Relaxed structures: HfPd2Co

In HfPd2Co, every Hf atom was replaced by Sc, Ti or Zr. Each began in the structure of HfPd2Co, and the atoms and the lattice relaxed within its symmetry.

HfPd2Co (P4/mmm), spin-polarized, relaxed in PBEsol (VASP):
{"group": "P4/mmm", "cell": {"a": 3.833, "c": 3.923}, "sites": [["Co", "1c", 0.5, 0.5, 0], ["Hf", "1a", 0, 0, 0], ["Pd", "2e", 0, 0.5, 0.5]]}

HfPd2Co (P4/mmm), spin-polarized, relaxed in LDA (GPAW):
{"group": "P4/mmm", "cell": {"a": 3.803, "c": 3.893}, "sites": [["Co", "1c", 0.5, 0.5, 0], ["Hf", "1a", 0, 0, 0], ["Pd", "2e", 0, 0.5, 0.5]]}

HfPd2Co (P4/mmm), spin-polarized, relaxed in MS2 (VASP):
{"group": "P4/mmm", "cell": {"a": 3.851, "c": 3.928}, "sites": [["Co", "1c", 0.5, 0.5, 0], ["Hf", "1a", 0, 0, 0], ["Pd", "2e", 0, 0.5, 0.5]]}

ScPd2Co (P4/mmm), spin-polarized, relaxed in MS2 (VASP):
{"group": "P4/mmm", "cell": {"a": 4.0, "c": 3.745}, "sites": [["Co", "1c", 0.5, 0.5, 0], ["Pd", "2e", 0, 0.5, 0.5], ["Sc", "1a", 0, 0, 0]]}

TiPd2Co (P4/mmm), spin-polarized, relaxed in MS2 (VASP):
{"group": "P4/mmm", "cell": {"a": 3.792, "c": 3.802}, "sites": [["Co", "1c", 0.5, 0.5, 0], ["Pd", "2e", 0, 0.5, 0.5], ["Ti", "1a", 0, 0, 0]]}

ZrPd2Co (P4/mmm), spin-polarized, relaxed in LDA (GPAW):
{"group": "P4/mmm", "cell": {"a": 3.815, "c": 3.91}, "sites": [["Co", "1c", 0.5, 0.5, 0], ["Pd", "2e", 0, 0.5, 0.5], ["Zr", "1a", 0, 0, 0]]}

ZrPd2Co (P4/mmm), spin-polarized, relaxed in MS2 (VASP):
{"group": "P4/mmm", "cell": {"a": 3.881, "c": 3.959}, "sites": [["Co", "1c", 0.5, 0.5, 0], ["Pd", "2e", 0, 0.5, 0.5], ["Zr", "1a", 0, 0, 0]]}

TiPd2Co (P4/mmm), held on the lattice of HfPd2Co, spin-polarized, relaxed in PBEsol (VASP):
{"group": "P4/mmm", "cell": {"a": 3.833, "c": 3.923}, "sites": [["Co", "1c", 0.5, 0.5, 0], ["Pd", "2e", 0, 0.5, 0.5], ["Ti", "1a", 0, 0, 0]]}

TiPd2Co (P4/mmm), held on the lattice of HfPd2Co, spin-polarized, relaxed in MS2 (VASP) (doubtful):
{"group": "P4/mmm", "cell": {"a": 3.851, "c": 3.928}, "sites": [["Co", "1c", 0.5, 0.5, 0], ["Pd", "2e", 0, 0.5, 0.5], ["Ti", "1a", 0, 0, 0]]}
